Monoclinic In4S5Se from first principles

The starting structure is that of In2S3 (R-3c), with 1/6 of the S replaced by Se in one ordered arrangement.

VASP relaxed the cell in PBE, with PBE PAW potentials (S, Se, In_d), a 450 eV cutoff, Gaussian smearing of 0.02 eV. A copy was also relaxed with the machine-learned potential SevenNet-l3i5.

Computing times, on virtual CPUs of a shared server
Method | k-points | One run
PBE (VASP) | 5×5×4 | 6.1 min on 1 CPU
SevenNet-l3i5 | n/a | under 1 s on 1 CPU
One run is the wall time to compute the 10-atom cell from scratch, at fixed geometry with those k-points, plus any analysis of its bands, orbitals and charges, which differs between methods.

The formation energy's elemental references include the S8 molecule.

data_In4S5Se
_symmetry_space_group_name_H-M 'C2'
_symmetry_Int_Tables_number 5
_cell_length_a 11.677
_cell_length_b 6.702
_cell_length_c 7.219
_cell_angle_alpha 90
_cell_angle_beta 123.54
_cell_angle_gamma 90
loop_
_atom_site_label
_atom_site_fract_x
_atom_site_fract_y
_atom_site_fract_z
S1 0.1478 0.5993 0.0017
S2 0.1487 0.3962 0.4978
S3 0 0.951 0.5
Se1 0 0.0513 0
In1 0.1035 0.7474 0.3198
In2 0.1113 0.2559 0.8118

In has 5 S at 2.58 to 2.80 and 1 Se at 2.71 to 2.80 Å.

Property | PBE | SevenNet-l3i5
Formation energy (eV/atom) | −0.503 | −0.502
Volume per atom (Å³) | 23.54 | 23.54
Bulk modulus (GPa) | 64 | 68
Highest TO phonon at Γ (cm⁻¹) | 310 | 306

It has no band gap in PBE.

At 0 K, PBE finds no imaginary vibration at the zone centre.